Relaxed structures: Al14GeP10Sb5

A second Ge atom was put on Al sites at different distances from the first, in Ge-doped Al3P2Sb. All runs used one cell of 30 atoms, in which the atoms and the lattice relaxed.

Al14GeP10Sb5 (C2), spin-polarized, relaxed in r2SCAN:
{"group": "C2", "cell": {"a": 12.734, "b": 17.076, "c": 9.015, "beta": 134.44}, "sites": [["Al", "2b", 0, 0.0535, 0.5], ["Al", "2b", 0, 0.4002, 0.5], ["Al", "4c", 0.0933, 0.2465, 0.8897], ["Al", "4c", 0.1022, 0.5541, 0.9018], ["Al", "4c", 0.1023, 0.8999, 0.9023], ["Al", "4c", 0.1976, 0.7476, 0.2973], ["Al", "4c", 0.1988, 0.4003, 0.2978], ["Al", "4c", 0.1989, 0.053, 0.2987], ["Ge", "2b", 0, 0.7481, 0.5], ["P", "2a", 0, 0.4774, 0], ["P", "2a", 0, 0.8237, 0], ["P", "4c", 0.0989, 0.9752, 0.3999], ["P", "4c", 0.1042, 0.3235, 0.4059], ["P", "4c", 0.1995, 0.4764, 0.7989], ["P", "4c", 0.2124, 0.8237, 0.8182], ["Sb", "2a", 0, 0.1492, 0], ["Sb", "4c", 0.1006, 0.6488, 0.3996], ["Sb", "4c", 0.1997, 0.1498, 0.7979]]}

Al14GeP10Sb5 (C2), spin-polarized, relaxed in PBEsol:
{"group": "C2", "cell": {"a": 12.707, "b": 17.005, "c": 8.999, "beta": 134.47}, "sites": [["Al", "2a", 0, 0.2536, 0], ["Al", "2a", 0, 0.6002, 0], ["Al", "4c", 0.0948, 0.4467, 0.3917], ["Al", "4c", 0.1015, 0.1002, 0.4012], ["Al", "4c", 0.1019, 0.7536, 0.4015], ["Al", "4c", 0.1981, 0.9485, 0.7974], ["Al", "4c", 0.1991, 0.2529, 0.7984], ["Al", "4c", 0.1992, 0.6003, 0.7987], ["Ge", "2a", 0, 0.9474, 0], ["P", "2b", 0, 0.0242, 0.5], ["P", "2b", 0, 0.6767, 0.5], ["P", "4c", 0.0993, 0.1755, 0.9001], ["P", "4c", 0.1032, 0.5235, 0.9046], ["P", "4c", 0.1996, 0.6761, 0.2993], ["P", "4c", 0.2086, 0.0231, 0.3126], ["Sb", "2b", 0, 0.3494, 0.5], ["Sb", "4c", 0.1011, 0.8489, 0.8989], ["Sb", "4c", 0.2002, 0.3498, 0.2984]]}

Al13Ge2P10Sb5 (P1), close pair, relaxed in r2SCAN:
30
Lattice="-8.2203 4.0326 -0.0094 -4.0989 -8.0444 -0.0148 -2.0464 6.047 8.5084" pbc="T T T"
Al -3.975 -4.064 0.007
Ge -8.233 -4.062 0.121
P -10.51 -3.99 1.293
P -10.18 0.024 1.275
P -6.167 -0.012 1.273
P -2.126 0.045 1.29
P -5.883 -4.056 1.363
Al -6.217 2.033 2.543
Al -10.287 -1.996 2.565
Al -6.108 -2.026 2.617
Al -10.251 2.036 2.604
Ge -1.99 2.023 2.683
Sb -8.213 -2.011 4.184
Sb -4.075 -1.983 4.238
Sb -8.203 2.031 4.239
Sb -4.149 2.035 4.184
Sb -8.166 6.051 4.302
Al -8.23 0.006 5.862
Al -4.063 0.007 5.893
Al -12.362 0.066 5.904
Al -8.204 4.001 5.943
Al -4.105 4.047 5.883
P -10.296 -0.043 7.102
P -6.152 0.028 7.129
P -6.133 4.009 7.21
P -10.261 4.064 7.169
P -10.309 8.09 7.191
Al -6.245 -1.953 8.479
Al -10.23 6.056 8.478
Al -6.203 6.058 8.484

Al13Ge2P10Sb5 (P1), close pair, relaxed in PBEsol:
30
Lattice="-8.2141 4.0205 -0.0046 -4.0961 -8.021 -0.0155 -2.0483 6.0319 8.4591" pbc="T T T"
Al -3.97 -4.054 0.007
Ge -8.22 -4.064 0.133
P -10.482 -3.975 1.268
P -5.911 -4.045 1.326
P -10.172 0.024 1.269
P -6.162 -0.012 1.261
P -2.128 0.05 1.28
Al -6.206 2.028 2.523
Al -10.281 -1.99 2.551
Al -6.114 -2.02 2.592
Al -10.243 2.034 2.583
Ge -1.99 2.018 2.674
Sb -8.211 -2 4.163
Sb -4.077 -1.979 4.2
Sb -8.195 2.035 4.208
Sb -4.15 2.024 4.168
Sb -8.155 6.04 4.293
Al -8.225 0.016 5.833
Al -4.059 -0.004 5.87
Al -12.362 0.079 5.886
Al -8.198 3.988 5.925
Al -4.106 4.036 5.857
P -10.289 -0.023 7.067
P -6.15 0.031 7.082
P -10.251 4.025 7.151
P -6.129 4.001 7.173
P -10.308 8.067 7.161
Al -6.251 -1.941 8.431
Al -10.225 6.034 8.433
Al -6.201 6.046 8.436

Al13Ge2P10Sb5 (P1), middle pair, relaxed in r2SCAN:
30
Lattice="-8.1654 4.0843 0.1144 -4.0001 -8.0046 -0.0396 -2.1631 6.1263 8.6701" pbc="T T T"
Al -4.058 -3.969 0.009
Al -8.11 0.09 0.078
Al -4.138 0.056 0.087
P -1.979 -0.054 1.203
P -6.072 -3.981 1.339
P -10.122 -3.929 1.361
P -10.158 0.103 1.386
P -6.13 0.089 1.447
Ge -2.084 1.951 2.617
Al -6.114 -1.973 2.719
Al -10.153 -1.929 2.689
Al -10.158 2.097 2.738
Al -6.134 2.1 2.755
Sb -4.035 -1.882 4.281
Sb -4.03 2.159 4.315
Sb -8.149 -1.944 4.396
Sb -8.158 2.135 4.424
Sb -8.201 6.135 4.376
Al -8.188 0.095 6.048
Al -4.145 0.128 5.97
Al -12.211 0.17 6.021
Al -8.347 4.148 6.103
Ge -4.229 4.032 6.154
P -6.152 0.159 7.31
P -10.207 0.154 7.363
P -10.334 4.193 7.426
P -10.175 8.198 7.402
P -6.46 4.205 7.505
Al -14.264 2.193 8.673
Al -10.274 2.157 8.7

Al13Ge2P10Sb5 (P1), middle pair, relaxed in PBEsol:
30
Lattice="-8.1393 4.0838 0.127 -3.9742 -7.9771 -0.0507 -2.1689 6.1272 8.6567" pbc="T T T"
Al -4.029 -3.954 0.006
Al -8.078 0.103 0.083
Al -4.126 0.07 0.104
P -1.965 -0.053 1.189
P -6.039 -3.959 1.325
P -10.076 -3.908 1.356
P -10.112 0.116 1.389
P -6.113 0.089 1.457
Ge -2.08 1.941 2.595
Al -6.096 -1.973 2.717
Al -10.109 -1.914 2.681
Al -10.116 2.105 2.735
Al -6.11 2.099 2.759
Sb -4.013 -1.851 4.264
Sb -4.01 2.182 4.31
Sb -8.124 -1.929 4.403
Sb -8.128 2.148 4.426
Sb -8.18 6.144 4.371
Al -8.169 0.112 6.046
Al -12.179 0.199 6.005
Al -4.136 0.153 5.955
Al -8.327 4.164 6.092
Ge -4.249 4.025 6.169
P -6.133 0.186 7.293
P -10.185 0.183 7.351
P -10.303 4.215 7.421
P -10.172 8.206 7.392
P -6.426 4.227 7.489
Al -14.213 2.221 8.654
Al -10.242 2.181 8.684

Al13Ge2P10Sb5 (C2), far pair, relaxed in r2SCAN:
{"group": "C2", "cell": {"a": 12.705, "b": 16.925, "c": 9.013, "beta": 133.64}, "sites": [["Al", "2b", 0, 0.3999, 0.5], ["Al", "4c", 0.0772, 0.2476, 0.8713], ["Al", "4c", 0.1006, 0.5534, 0.8967], ["Al", "4c", 0.111, 0.8986, 0.9103], ["Al", "4c", 0.1923, 0.7471, 0.2944], ["Al", "4c", 0.1967, 0.3992, 0.2872], ["Al", "4c", 0.2018, 0.054, 0.3058], ["Ge", "2b", 0, 0.0556, 0.5], ["Ge", "2b", 0, 0.7591, 0.5], ["P", "2a", 0, 0.4786, 0], ["P", "2a", 0, 0.8239, 0], ["P", "4c", 0.0956, 0.9727, 0.4017], ["P", "4c", 0.1144, 0.3242, 0.4184], ["P", "4c", 0.1986, 0.476, 0.7939], ["P", "4c", 0.2308, 0.8212, 0.8468], ["Sb", "2a", 0, 0.1463, 0], ["Sb", "4c", 0.0953, 0.65, 0.3999], ["Sb", "4c", 0.2005, 0.1494, 0.8019]]}

Al13Ge2P10Sb5 (C2), far pair, relaxed in PBEsol:
{"group": "C2", "cell": {"a": 12.679, "b": 16.811, "c": 8.994, "beta": 133.57}, "sites": [["Al", "2b", 0, 0.3999, 0.5], ["Al", "4c", 0.0754, 0.2479, 0.8693], ["Al", "4c", 0.1002, 0.5534, 0.8956], ["Al", "4c", 0.1106, 0.8987, 0.909], ["Al", "4c", 0.1917, 0.7474, 0.2931], ["Al", "4c", 0.1972, 0.3994, 0.2873], ["Al", "4c", 0.2021, 0.0534, 0.3066], ["Ge", "2b", 0, 0.0558, 0.5], ["Ge", "2b", 0, 0.7607, 0.5], ["P", "2a", 0, 0.4785, 0], ["P", "2a", 0, 0.8245, 0], ["P", "4c", 0.0957, 0.9721, 0.4021], ["P", "4c", 0.1156, 0.3247, 0.4199], ["P", "4c", 0.1987, 0.4754, 0.7942], ["P", "4c", 0.2294, 0.8197, 0.8446], ["Sb", "2a", 0, 0.1456, 0], ["Sb", "4c", 0.0952, 0.6507, 0.4011], ["Sb", "4c", 0.2008, 0.1496, 0.803]]}
